Relaxed structures: NiSbTe4

Biaxial strain was applied to NiSbTe4 in the (010) plane. Positive strain is tensile. Indices refer to the conventional cell of the ordered crystal (P2/m). The atoms and the rest of the lattice relaxed, so that the only stress is the imposed one.

NiSbTe4 (P2/m), -1.6% biaxial strain in the (010) plane, relaxed in PBE+D3(BJ) (VASP):
{"group": "P2/m", "cell": {"a": 5.174, "b": 4.046, "c": 7.288, "beta": 92.52}, "sites": [["Ni", "1f", 0, 0.5, 0.5], ["Sb", "1a", 0, 0, 0], ["Te", "2m", 0.2624, 0, 0.3704], ["Te", "2n", 0.307, 0.5, 0.7965]]}

NiSbTe4 (P2/m), -0.8% biaxial strain in the (010) plane, relaxed in PBE+D3(BJ) (VASP):
{"group": "P2/m", "cell": {"a": 5.216, "b": 4.02, "c": 7.347, "beta": 92.52}, "sites": [["Ni", "1f", 0, 0.5, 0.5], ["Sb", "1a", 0, 0, 0], ["Te", "2m", 0.2619, 0, 0.3704], ["Te", "2n", 0.3052, 0.5, 0.7954]]}

NiSbTe4 (P2/m), +0.8% biaxial strain in the (010) plane, relaxed in PBE+D3(BJ) (VASP):
{"group": "P2/m", "cell": {"a": 5.3, "b": 3.971, "c": 7.466, "beta": 92.52}, "sites": [["Ni", "1f", 0, 0.5, 0.5], ["Sb", "1a", 0, 0, 0], ["Te", "2m", 0.2606, 0, 0.3706], ["Te", "2n", 0.3012, 0.5, 0.793]]}

NiSbTe4 (P2/m), +1.6% biaxial strain in the (010) plane, relaxed in PBE+D3(BJ) (VASP):
{"group": "P2/m", "cell": {"a": 5.342, "b": 3.947, "c": 7.525, "beta": 92.52}, "sites": [["Ni", "1f", 0, 0.5, 0.5], ["Sb", "1a", 0, 0, 0], ["Te", "2m", 0.2602, 0, 0.3707], ["Te", "2n", 0.2983, 0.5, 0.7914]]}

NiSbTe4 (P2/m), +1.6% biaxial strain in the (010) plane, other dimensions held, relaxed in PBE+D3(BJ) (VASP):
{"group": "P2/m", "cell": {"a": 5.342, "b": 3.994, "c": 7.525, "beta": 92.52}, "sites": [["Ni", "1f", 0, 0.5, 0.5], ["Sb", "1a", 0, 0, 0], ["Te", "2m", 0.2595, 0, 0.3716], ["Te", "2n", 0.2969, 0.5, 0.7917]]}
